Relaxed structures: CoSi2

Films of CoSi2 with (111) faces were cut to different thicknesses. Each has the bulk's composition, and bare surfaces. The in-plane lattice was held at the bulk's, and all atoms relaxed.

The (111) surface of CoSi2 (Fm-3m), 9.3 Å film, relaxed in PBE (GPAW):
9
Lattice="3.7985 0 0 -1.8992 3.2896 0 0 0 20.7337" pbc="T T F"
Si 0 0 6.535
Co 1.899 1.097 7.216
Si 0 2.193 8.038
Si 1.899 1.097 9.533
Co 0 2.193 10.367
Si 0 0 11.201
Si 0 2.193 12.696
Co 0 0 13.518
Si 1.899 1.097 14.199
